Crystal record: LaCrO3 (P63/mmc)

This crystal was derived from YAlO3 (Pm-3m; itself made from LaAlO3 by substitution) by replacing Y by La, then replacing Al by Cr, then relaxing it anew from a structure of space group P63/mmc.

Structure relaxed by PBE in the program VASP. Relaxed separately: the machine-learned potential SevenNet-0.

Computing times, on virtual CPUs of a shared server
Method | k-points | One run
PBE (VASP) | 10×10×3 | 5.4 min on 2 CPUs
SevenNet-0 | n/a | under 1 s on 1 CPU
One run is the wall time to compute the 10-atom cell from scratch, at fixed geometry with those k-points, plus any analysis of its bands, orbitals and charges, which differs between methods.

A machine-learned potential finds that this structure, once disturbed, distorts and gains at least 55 meV per atom. The density of states is a broadened average over interpolated bands, and can be 20% or more from the value at the Fermi level itself. PBE often misses the gap of magnetic compounds like this one. The spins were started parallel, and another order may lie lower.

{"space_group": "P63/mmc (No. 194)", "abc_angstrom": [3.741, 3.741, 11.807], "angles": [90, 90, 120], "sites": [["O", "4f", 0.3333, 0.6667, 0.0889], ["O", "2b", 0, 0, 0.25], ["Cr", "2c", 0.3333, 0.6667, 0.25], ["La", "2a", 0, 0, 0]]}

At 0 K, SevenNet-0 finds it unstable, with imaginary vibration in a supercell of 40 atoms (down to 46i cm⁻¹). In PBE another structure, of space group R-3c, lies 247 meV/atom lower.

Formation energy (eV/atom): PBE gives −2.541
Spin moment per atom (μB): PBE gives 0.60
Volume per atom (Å³): PBE gives 14.31, SevenNet-0 gives 14.64
Bulk modulus (GPa): SevenNet-0 gives 135
Density of states at E_F (states/eV per atom): PBE gives 0.62

It has no band gap in PBE, and the states at the Fermi level are mainly Cr d.

A sample of this composition has been made, with a cell that fits Pnma (Tiwari et al., 2014).